Relaxed structures: TeMoO6

Hydrostatic pressure was applied to TeMoO6. The atoms and the lattice relaxed at each pressure.

TeMoO6 (Pmm2), at 3 GPa, relaxed in PBE (VASP):
{"group": "Pmm2", "cell": {"a": 3.786, "b": 7.561, "c": 3.856}, "sites": [["Mo", "1b", 0, 0.5, 0.9487], ["O", "1a", 0, 0, 0.5087], ["O", "1b", 0, 0.5, 0.5009], ["O", "1c", 0.5, 0, 0.0077], ["O", "1d", 0.5, 0.5, 0.0041], ["O", "2g", 0, 0.2519, 0.0104], ["Te", "1a", 0, 0, 0.0092]]}

TeMoO6 (Pmm2), at 6 GPa, relaxed in PBE (VASP):
{"group": "Pmm2", "cell": {"a": 3.765, "b": 7.522, "c": 3.829}, "sites": [["Mo", "1b", 0, 0.5, 0.949], ["O", "1a", 0, 0, 0.5091], ["O", "1b", 0, 0.5, 0.4983], ["O", "1c", 0.5, 0, 0.008], ["O", "1d", 0.5, 0.5, 0.0051], ["O", "2g", 0, 0.2516, 0.0105], ["Te", "1a", 0, 0, 0.0096]]}

TeMoO6 (Pmm2), at 12 GPa, relaxed in PBE (VASP):
{"group": "Pmm2", "cell": {"a": 3.73, "b": 7.454, "c": 3.785}, "sites": [["Mo", "1b", 0, 0.5, 0.9489], ["O", "1a", 0, 0, 0.5098], ["O", "1b", 0, 0.5, 0.4938], ["O", "1c", 0.5, 0, 0.009], ["O", "1d", 0.5, 0.5, 0.0072], ["O", "2g", 0, 0.2513, 0.0105], ["Te", "1a", 0, 0, 0.0103]]}
